Relaxed structures: AgCuAl3

One point defect at a time was put into AgCuAl3: Cu vacancy; Ag vacancy; Cu-on-Ag antisite. The perfect cell has 45 atoms. Its lattice was held, and the atoms relaxed.

AgCuAl3 (I4mm), relaxed in r2SCAN:
{"group": "I4mm", "cell": {"a": 2.794, "c": 19.342}, "sites": [["Ag", "2a", 0, 0, 0.3946], ["Al", "2a", 0, 0, 0.0027], ["Al", "2a", 0, 0, 0.6137], ["Al", "2a", 0, 0, 0.7875], ["Cu", "2a", 0, 0, 0.2016]]}

AgCuAl3 (I4mm), relaxed in PBEsol:
{"group": "I4mm", "cell": {"a": 2.797, "c": 19.202}, "sites": [["Ag", "2a", 0, 0, 0.3942], ["Al", "2a", 0, 0, 0.0009], ["Al", "2a", 0, 0, 0.6141], ["Al", "2a", 0, 0, 0.7885], ["Cu", "2a", 0, 0, 0.2023]]}

A neutral Cu vacancy in AgCuAl3 (I4mm), 45-atom cell, relaxed in r2SCAN:
{"group": "I4mm", "cell": {"a": 8.382, "c": 19.342}, "sites": [["Ag", "2a", 0, 0, 0.3872], ["Ag", "8c", 0.1674, 0.1674, 0.8944], ["Ag", "8d", 0, 0.3326, 0.3959], ["Al", "2a", 0, 0, 0.0061], ["Al", "2a", 0, 0, 0.6128], ["Al", "2a", 0, 0, 0.789], ["Al", "8c", 0.1639, 0.1639, 0.2822], ["Al", "8c", 0.1651, 0.1651, 0.1177], ["Al", "8c", 0.1666, 0.1666, 0.5027], ["Al", "8d", 0, 0.3325, 0.0031], ["Al", "8d", 0, 0.3325, 0.6121], ["Al", "8d", 0, 0.3328, 0.7894], ["Cu", "8c", 0.1646, 0.1646, 0.7018], ["Cu", "8d", 0, 0.3411, 0.2015]]}

A neutral Cu vacancy in AgCuAl3 (I4mm), 45-atom cell, relaxed in PBEsol:
{"group": "I4mm", "cell": {"a": 8.391, "c": 19.202}, "sites": [["Ag", "2a", 0, 0, 0.387], ["Ag", "8c", 0.1674, 0.1674, 0.8942], ["Ag", "8d", 0, 0.3325, 0.3952], ["Al", "2a", 0, 0, 0.0043], ["Al", "2a", 0, 0, 0.613], ["Al", "2a", 0, 0, 0.7901], ["Al", "8c", 0.1638, 0.1638, 0.2831], ["Al", "8c", 0.1644, 0.1644, 0.1189], ["Al", "8c", 0.1666, 0.1666, 0.5008], ["Al", "8d", 0, 0.3322, 0.6122], ["Al", "8d", 0, 0.3323, 0.0013], ["Al", "8d", 0, 0.3324, 0.7905], ["Cu", "8c", 0.1644, 0.1644, 0.7024], ["Cu", "8d", 0, 0.3422, 0.2023]]}

A neutral Ag vacancy in AgCuAl3 (I4mm), 45-atom cell, relaxed in r2SCAN:
{"group": "I4mm", "cell": {"a": 8.382, "c": 19.342}, "sites": [["Ag", "8c", 0.1678, 0.1678, 0.8936], ["Ag", "8d", 0, 0.3204, 0.3956], ["Al", "2a", 0, 0, 0.6165], ["Al", "2a", 0, 0, 0.7865], ["Al", "2a", 0, 0, 0.9998], ["Al", "8c", 0.165, 0.165, 0.2894], ["Al", "8c", 0.1653, 0.1653, 0.5027], ["Al", "8c", 0.1661, 0.1661, 0.1119], ["Al", "8d", 0, 0.3335, 0.6141], ["Al", "8d", 0, 0.3347, 0.0019], ["Al", "8d", 0, 0.335, 0.7877], ["Cu", "2a", 0, 0, 0.2034], ["Cu", "8c", 0.17, 0.17, 0.7022], ["Cu", "8d", 0, 0.3312, 0.2008]]}

A neutral Ag vacancy in AgCuAl3 (I4mm), 45-atom cell, relaxed in PBEsol:
{"group": "I4mm", "cell": {"a": 8.391, "c": 19.202}, "sites": [["Ag", "8c", 0.1678, 0.1678, 0.8932], ["Ag", "8d", 0, 0.3225, 0.3951], ["Al", "2a", 0, 0, 0.6181], ["Al", "2a", 0, 0, 0.7871], ["Al", "2a", 0, 0, 0.9979], ["Al", "8c", 0.1642, 0.1642, 0.2909], ["Al", "8c", 0.1646, 0.1646, 0.5006], ["Al", "8c", 0.1661, 0.1661, 0.1118], ["Al", "8d", 0, 0.3333, 0.6147], ["Al", "8d", 0, 0.3346, 0.0001], ["Al", "8d", 0, 0.3353, 0.7885], ["Cu", "2a", 0, 0, 0.2039], ["Cu", "8c", 0.1711, 0.1711, 0.7032], ["Cu", "8d", 0, 0.3302, 0.2014]]}

A neutral Cu-on-Ag antisite in AgCuAl3 (I4mm), 45-atom cell, relaxed in r2SCAN:
{"group": "I4mm", "cell": {"a": 8.382, "c": 19.342}, "sites": [["Ag", "8c", 0.1662, 0.1662, 0.8946], ["Ag", "8d", 0, 0.3283, 0.3945], ["Al", "2a", 0, 0, 0.0027], ["Al", "2a", 0, 0, 0.6144], ["Al", "2a", 0, 0, 0.787], ["Al", "8c", 0.1638, 0.1638, 0.5], ["Al", "8c", 0.1641, 0.1641, 0.29], ["Al", "8c", 0.1672, 0.1672, 0.1128], ["Al", "8d", 0, 0.3329, 0.6138], ["Al", "8d", 0, 0.3337, 0.7878], ["Al", "8d", 0, 0.3339, 0.0025], ["Cu", "2a", 0, 0, 0.2012], ["Cu", "2a", 0, 0, 0.3945], ["Cu", "8c", 0.1685, 0.1685, 0.7022], ["Cu", "8d", 0, 0.3315, 0.202]]}

A neutral Cu-on-Ag antisite in AgCuAl3 (I4mm), 45-atom cell, relaxed in PBEsol:
{"group": "I4mm", "cell": {"a": 8.391, "c": 19.202}, "sites": [["Ag", "8c", 0.1663, 0.1663, 0.8942], ["Ag", "8d", 0, 0.3288, 0.3941], ["Al", "2a", 0, 0, 0.0009], ["Al", "2a", 0, 0, 0.6151], ["Al", "2a", 0, 0, 0.7879], ["Al", "8c", 0.1637, 0.1637, 0.4983], ["Al", "8c", 0.1641, 0.1641, 0.2909], ["Al", "8c", 0.1671, 0.1671, 0.1132], ["Al", "8d", 0, 0.3329, 0.6142], ["Al", "8d", 0, 0.3338, 0.7887], ["Al", "8d", 0, 0.3339, 0.0008], ["Cu", "2a", 0, 0, 0.2018], ["Cu", "2a", 0, 0, 0.3942], ["Cu", "8c", 0.1687, 0.1687, 0.7029], ["Cu", "8d", 0, 0.3314, 0.2026]]}
